Gd2Fe17C (C2/m)

The starting structure is Materials Project mp-1225603.

VASP relaxed the atoms and the lattice in PBE+U, with PBE PAW potentials (C, Fe_pv, Gd), a 520 eV cutoff, Gaussian smearing of 0.1 eV, U = 6 eV on Gd f and 4×4×4 k-points along the computed cell's own vectors. The spins are collinear and spin–orbit coupling is left out, so no moment has an orbital part. An atom's moment is the part within a sphere round it, so the atoms' moments needn't add up to the cell's. In a test, such moments on V to Ni lay typically 0.2 to 0.4 μB from measured ordered moments. In a test, a search of spin orders like the one below ended with antiparallel spins for three in four known antiferromagnets, and with parallel ones for seven in eight ferromagnets.

Computing times, on virtual CPUs of a shared Intel Xeon server
Method | k-points | Work | Runs | Total CPU time
PBE+U (VASP) | 4×4×4 | 1 cell of 20 atoms, relaxed | 3 | 6 h
A total includes any relaxation, mostly from another method's geometry, and further runs for band edges, spin states, other properties or references, whose cells and meshes can differ.

The PBE+U formation energy is against the pure elements, each relaxed by the same method, and has no fitted corrections. In a test on known compounds, such values lay typically 0.05 eV per atom from measured enthalpies, and over 0.18 in one case of ten. It doesn't show whether the crystal is stable against other compounds.

Property | Method and value
Net spin moment of the 20-atom cell | PBE+U gives 23.46 μB
Formation energy | PBE+U gives −0.027 eV/atom
Volume | PBE+U gives 13.18 Å³ per atom

In PBE+U the state given has antiparallel spins that don't cancel, and no gap or one of under 0.1 eV. Its spins started with sizes of 3 μB on Fe and 7 μB on Gd. The crystal was first relaxed from a start with the spin of Gd opposed to those of the 3d metals, and one other pattern of signs was then tried at that geometry. The first state is the one given. The other had parallel spins, with a net moment of 51.56 μB for this cell, and lay 30 meV per atom of Fe or Gd above it. An order that wasn't tried may lie lower. The relaxation kept the symmetry of the atoms and their starting spins. Any distortions of under 0.02 Å were then averaged out.

The crystal is monoclinic (C2/m). Its 20-atom cell in POSCAR format:
Gd2Fe17C
1.0
4.8052 -4.3104 0.018
4.8052 4.3104 0.018
-0.9725 0 6.3576
C Fe Gd
1 17 2
Direct
0.5 0.5 0
0.9033 0.9033 0.0978
0.0967 0.0967 0.9022
0.3424 0.3424 0.1494
0.8512 0.3433 0.6556
0.3433 0.8512 0.6556
0.6576 0.6576 0.8506
0.1488 0.6567 0.3444
0.6567 0.1488 0.3444
0.7139 0.2861 0
0.0014 0.7134 0.7133
0.2866 0.9986 0.2867
0.9986 0.2866 0.2867
0.7134 0.0014 0.7133
0.2861 0.7139 0
0 0 0.5
0.5 0 0
0 0.5 0
0.6605 0.6605 0.3516
0.3395 0.3395 0.6484

Spin moments in μB, in the same order of atoms:
PBE+U: −0.14 2.66 2.66 1.98 2.54 2.54 1.98 2.54 2.54 1.72 2.44 2.44 2.44 2.44 1.72 2.20 2.36 2.36 −7.07 −7.07